Computed properties of Cd2Mg4S5Se (R3m)

This crystal was modelled from Hg2Zn4S5Se (R3m; itself made from ZnS by substitution) by replacing Hg by Cd, then replacing Zn by Mg.

Method
HSE06: hybrid DFT (our DFT code), gave the structure
r2SCAN: meta-GGA DFT (our DFT code), relaxed for itself
PET-OMAD-S: machine-learned potential, relaxed for itself

Computing times, on virtual CPUs of a shared AMD EPYC server
Method | k-points | One run
HSE06 (our DFT code) | 4×4×4 | 83 s on 4 CPUs
r2SCAN (our DFT code) | 7×7×7 | 2.2 min on 1 CPU
r2SCAN+D3(BJ) (our DFT code) | 7×7×7 | 85 s on 1 CPU
PBE0 (our DFT code) | 4×4×4 | 1.8 min on 4 CPUs
PET-OMAD-S | n/a | under 1 s on 1 CPU
One run is the wall time to compute the 12-atom cell from scratch, at fixed geometry with those k-points, plus any analysis of its bands, orbitals and charges, which differs between methods. Semilocal runs correct the energies, forces and stresses of HSE06 (our DFT code) and PBE0 (our DFT code) for a coarse k-mesh, and a single run's time leaves them out.

The formation energy's elemental references include the S8 molecule. The HSE06 k-mesh is coarse, which can put its gap about 0.05 eV off.

Structure
data_Cd2Mg4S5Se
_symmetry_space_group_name_H-M 'R3m'
_symmetry_Int_Tables_number 160
_cell_length_a 4.101
_cell_length_b 4.101
_cell_length_c 59.799
_cell_angle_alpha 90
_cell_angle_beta 90
_cell_angle_gamma 120
loop_
_atom_site_label
_atom_site_fract_x
_atom_site_fract_y
_atom_site_fract_z
S1 0 0 0.3997
S2 0 0 0.9595
S3 0 0 0.573
S4 0 0 0.7907
S5 0 0 0.6797
Mg1 0 0 0.8317
Mg2 0 0 0.614
Mg3 0 0 0.7208
Mg4 0 0 0.0004
Se1 0 0 0.1802
Cd1 0 0 0.4423
Cd2 0 0 0.2246

Stability
At 0 K, HSE06 finds no imaginary vibration at the zone centre.

Properties
Property | HSE06 | r2SCAN | PET-OMAD-S
Band gap (eV) | 2.95 | 2.45 | n/a
Formation energy (eV/atom) | −1.285 | −1.354 | −1.126
Volume per atom (Å³) | 24.19 | 24.14 | 23.83
Bulk modulus (GPa) | n/a | n/a | 55
Harmonic-mean electron mass (m_e) | n/a | 0.251 | n/a
Harmonic-mean hole mass (m_e) | n/a | 0.67 | n/a

In HSE06 the gap is direct. Local-orbital LDA in the program CP2K disagrees on the band gap, giving 1.68 eV.